Relaxed structures: ZrO2

Shear strain was applied to ZrO2 between [100] and [001]. The strain is the decrease of the right angle between them, in hundredths of a radian. Only the atoms relaxed in the strained cells.

ZrO2 (P42/nmc), +1.5% shear strain between [100] and [001], relaxed in r2SCAN+D3(BJ):
{"group": "P2_1/m", "cell": {"a": 3.592, "b": 3.592, "c": 5.201, "beta": 90.86}, "sites": [["O", "2e", 0.25, 0.75, 0.4492], ["O", "2e", 0.2501, 0.75, 0.9491], ["Zr", "2e", 0.2548, 0.25, 0.7499]]}

ZrO2 (P42/nmc), +3% shear strain between [100] and [001], relaxed in r2SCAN+D3(BJ):
{"group": "P2_1/m", "cell": {"a": 3.593, "b": 3.592, "c": 5.202, "beta": 91.72}, "sites": [["O", "2e", 0.25, 0.75, 0.4492], ["O", "2e", 0.2503, 0.75, 0.9486], ["Zr", "2e", 0.2596, 0.25, 0.7497]]}

ZrO2 (P42/nmc), +4.5% shear strain between [100] and [001], relaxed in r2SCAN+D3(BJ):
{"group": "P2_1/m", "cell": {"a": 3.593, "b": 3.592, "c": 5.202, "beta": 92.58}, "sites": [["O", "2e", 0.25, 0.75, 0.4491], ["O", "2e", 0.2504, 0.75, 0.9478], ["Zr", "2e", 0.2645, 0.25, 0.7493]]}
